Relaxed structures: PbTi2GeO6

In PbTi2GeO6, every Ge atom was replaced by Si or Sn. Each began in the structure of PbTi2GeO6, and the atoms and the lattice relaxed within its symmetry.

PbTi2GeO6 (P4mm), relaxed in r2SCAN (VASP):
{"group": "P4mm", "cell": {"a": 5.345, "c": 4.635}, "sites": [["Ge", "1a", 0, 0, 0.755], ["O", "2c", 0, 0.5, 0.0335], ["O", "4d", 0.2442, 0.2442, 0.5271], ["Pb", "1b", 0.5, 0.5, 0.8811], ["Ti", "2c", 0, 0.5, 0.4042]]}

PbTi2GeO6 (P4mm), relaxed in PBEsol (VASP):
{"group": "P4mm", "cell": {"a": 5.33, "c": 4.555}, "sites": [["Ge", "1a", 0, 0, 0.764], ["O", "2c", 0, 0.5, 0.0271], ["O", "4d", 0.2449, 0.2449, 0.5267], ["Pb", "1b", 0.5, 0.5, 0.884], ["Ti", "2c", 0, 0.5, 0.4052]]}

PbTi2GeO6 (P4mm), relaxed in WC (GPAW):
{"group": "P4mm", "cell": {"a": 5.337, "c": 4.527}, "sites": [["Ge", "1a", 0, 0, 0.7653], ["O", "2c", 0, 0.5, 0.025], ["O", "4d", 0.2447, 0.2447, 0.5273], ["Pb", "1b", 0.5, 0.5, 0.8839], ["Ti", "2c", 0, 0.5, 0.4056]]}

PbTi2GeO6 (P4mm), relaxed in LAK (VASP):
{"group": "P4mm", "cell": {"a": 5.361, "c": 4.815}, "sites": [["Ge", "1a", 0, 0, 0.7504], ["O", "2c", 0, 0.5, 0.0419], ["O", "4d", 0.2444, 0.2444, 0.5278], ["Pb", "1b", 0.5, 0.5, 0.8708], ["Ti", "2c", 0, 0.5, 0.4017]]}

PbTi2SiO6 (P4mm), unstable to distortion according to a learned potential, relaxed in PBEsol (VASP):
{"group": "P4mm", "cell": {"a": 5.242, "c": 4.815}, "sites": [["O", "2c", 0, 0.5, 0.0437], ["O", "4d", 0.2372, 0.2372, 0.5353], ["Pb", "1b", 0.5, 0.5, 0.89], ["Si", "1a", 0, 0, 0.7036], ["Ti", "2c", 0, 0.5, 0.3987]]}

PbTi2SiO6 (P4mm), unstable to distortion according to a learned potential, relaxed in LAK (VASP):
{"group": "P4mm", "cell": {"a": 5.271, "c": 5.07}, "sites": [["O", "2c", 0, 0.5, 0.0579], ["O", "4d", 0.2361, 0.2361, 0.534], ["Pb", "1b", 0.5, 0.5, 0.8813], ["Si", "1a", 0, 0, 0.6914], ["Ti", "2c", 0, 0.5, 0.3976]]}

PbTi2SnO6 (P4mm), relaxed in PBEsol (VASP):
{"group": "P4mm", "cell": {"a": 5.4, "c": 4.443}, "sites": [["O", "2c", 0, 0.5, 0.016], ["O", "4d", 0.2483, 0.2483, 0.5175], ["Pb", "1b", 0.5, 0.5, 0.8752], ["Sn", "1a", 0, 0, 0.8267], ["Ti", "2c", 0, 0.5, 0.4077]]}

PbTi2SnO6 (P4mm), relaxed in WC (GPAW):
{"group": "P4mm", "cell": {"a": 5.405, "c": 4.429}, "sites": [["O", "2c", 0, 0.5, 0.0148], ["O", "4d", 0.2481, 0.2481, 0.5184], ["Pb", "1b", 0.5, 0.5, 0.8746], ["Sn", "1a", 0, 0, 0.826], ["Ti", "2c", 0, 0.5, 0.4078]]}

PbTi2SnO6 (P4mm), relaxed in LAK (VASP):
{"group": "P4mm", "cell": {"a": 5.428, "c": 4.757}, "sites": [["O", "2c", 0, 0.5, 0.0354], ["O", "4d", 0.2477, 0.2477, 0.5212], ["Pb", "1b", 0.5, 0.5, 0.8569], ["Sn", "1a", 0, 0, 0.8036], ["Ti", "2c", 0, 0.5, 0.4018]]}

PbTi2SiO6 (P4mm), held on the lattice of PbTi2GeO6, relaxed in r2SCAN (VASP):
{"group": "P4mm", "cell": {"a": 5.345, "c": 4.634}, "sites": [["O", "2c", 0, 0.5, 0.037], ["O", "4d", 0.2354, 0.2354, 0.5338], ["Pb", "1b", 0.5, 0.5, 0.8952], ["Si", "1a", 0, 0, 0.705], ["Ti", "2c", 0, 0.5, 0.4051]]}

PbTi2SiO6 (P4mm), held on the lattice of PbTi2GeO6, relaxed in PBEsol (VASP):
{"group": "P4mm", "cell": {"a": 5.33, "c": 4.555}, "sites": [["O", "2c", 0, 0.5, 0.0305], ["O", "4d", 0.2361, 0.2361, 0.5346], ["Pb", "1b", 0.5, 0.5, 0.898], ["Si", "1a", 0, 0, 0.7106], ["Ti", "2c", 0, 0.5, 0.4058]]}

PbTi2SiO6 (P4mm), held on the lattice of PbTi2GeO6, relaxed in LAK (VASP):
{"group": "P4mm", "cell": {"a": 5.362, "c": 4.811}, "sites": [["O", "2c", 0, 0.5, 0.0456], ["O", "4d", 0.2352, 0.2352, 0.5343], ["Pb", "1b", 0.5, 0.5, 0.8863], ["Si", "1a", 0, 0, 0.6989], ["Ti", "2c", 0, 0.5, 0.403]]}
